Relaxed structures: Pb2MgSeTe2

Films of Pb2MgSeTe2 with (110) faces were cut to different thicknesses. Each has the bulk's composition, and bare surfaces. The in-plane lattice was held at the bulk's, and all atoms relaxed.

The (110) surface of Pb2MgSeTe2 (I4mm), 6.3 Å film, relaxed in r2SCAN (VASP):
12
Lattice="6.2746 0 0 -3.1373 9.2758 0 0 0 16.1482" pbc="T T F"
Te 3.137 6.145 6.318
Te 0 3.421 6.395
Pb 3.137 9.21 6.632
Pb 3.137 3.053 6.742
Se 0 8.968 6.718
Mg 0 6.306 7.012
Mg 3.137 6.306 9.136
Pb 0 3.053 9.406
Se 3.137 8.968 9.43
Pb 0 9.21 9.516
Te 3.137 3.421 9.753
Te 0 6.145 9.83

The (110) surface of Pb2MgSeTe2 (I4mm), 6.3 Å film, relaxed in PBE (VASP):
12
Lattice="6.3062 0 0 -3.1531 9.3248 0 0 0 16.1482" pbc="T T F"
Te 0 3.44 6.338
Te 3.153 6.173 6.302
Pb 3.153 9.262 6.644
Se 0 9.022 6.679
Pb 3.153 3.066 6.77
Mg 0 6.337 7.016
Mg 3.153 6.337 9.132
Pb 0 3.066 9.378
Se 3.153 9.022 9.469
Pb 0 9.262 9.505
Te 3.153 3.44 9.81
Te 0 6.173 9.847

The (110) surface of Pb2MgSeTe2 (I4mm), 9.4 Å film, relaxed in r2SCAN (VASP):
18
Lattice="6.2746 0 0 -3.1373 9.2758 0 0 0 19.2964" pbc="T T F"
Te 0 3.413 6.388
Pb 3.137 2.957 6.55
Se 0 9.007 6.597
Te 3.137 6.166 6.706
Pb 3.137 9.229 6.709
Mg 0 6.341 6.837
Pb 0 3.06 9.648
Te 3.137 3.254 9.648
Te 0 6.142 9.648
Mg 3.137 6.314 9.648
Se 3.137 9.065 9.648
Pb 0 9.247 9.648
Mg 0 6.341 12.459
Te 3.137 6.166 12.59
Pb 3.137 9.229 12.587
Pb 3.137 2.957 12.747
Se 0 9.007 12.699
Te 0 3.413 12.908

The (110) surface of Pb2MgSeTe2 (I4mm), 9.4 Å film, relaxed in PBE (VASP):
18
Lattice="6.3062 0 0 -3.1531 9.3248 0 0 0 19.2964" pbc="T T F"
Te 0 3.427 6.365
Pb 3.153 2.955 6.535
Se 0 9.063 6.567
Te 3.153 6.194 6.697
Pb 3.153 9.284 6.69
Mg 0 6.375 6.823
Pb 0 3.068 9.648
Te 3.153 3.28 9.648
Te 0 6.174 9.648
Mg 3.153 6.353 9.648
Se 3.153 9.125 9.648
Pb 0 9.301 9.648
Mg 0 6.375 12.474
Te 3.153 6.194 12.599
Pb 3.153 9.284 12.606
Se 0 9.063 12.729
Pb 3.153 2.955 12.761
Te 0 3.427 12.932

The (110) surface of Pb2MgSeTe2 (I4mm), 12.6 Å film, relaxed in r2SCAN (VASP):
24
Lattice="6.2746 0 0 -3.1373 9.2758 0 0 0 22.4445" pbc="T T F"
Te 0 3.489 6.318
Pb 3.137 3.025 6.574
Te 3.137 6.161 6.649
Se 0 8.953 6.693
Pb 3.137 9.205 6.674
Mg 0 6.318 7.022
Pb 0 3.027 9.401
Mg 3.137 6.326 9.53
Se 3.137 9.061 9.511
Te 3.137 3.259 9.603
Pb 0 9.249 9.557
Te 0 6.131 9.883
Te 3.137 6.131 12.562
Te 0 3.259 12.841
Mg 0 6.326 12.915
Se 0 9.061 12.934
Pb 3.137 9.249 12.888
Pb 3.137 3.027 13.044
Mg 3.137 6.318 15.422
Te 0 6.161 15.795
Se 3.137 8.953 15.752
Pb 0 9.205 15.77
Pb 0 3.025 15.871
Te 3.137 3.489 16.126

The (110) surface of Pb2MgSeTe2 (I4mm), 12.6 Å film, relaxed in PBE (VASP):
24
Lattice="6.3062 0 0 -3.1531 9.3248 0 0 0 22.4445" pbc="T T F"
Te 0 3.503 6.258
Pb 3.153 3.022 6.578
Te 3.153 6.187 6.619
Se 0 9.006 6.642
Pb 3.153 9.259 6.657
Mg 0 6.348 7.007
Pb 0 3.04 9.37
Mg 3.153 6.364 9.504
Se 3.153 9.12 9.52
Pb 0 9.301 9.538
Te 3.153 3.285 9.63
Te 0 6.163 9.885
Te 3.153 6.163 12.56
Te 0 3.285 12.815
Mg 0 6.364 12.94
Se 0 9.12 12.924
Pb 3.153 9.301 12.907
Pb 3.153 3.04 13.075
Mg 3.153 6.348 15.438
Te 0 6.187 15.825
Se 3.153 9.006 15.802
Pb 0 9.259 15.788
Pb 0 3.022 15.867
Te 3.153 3.503 16.186
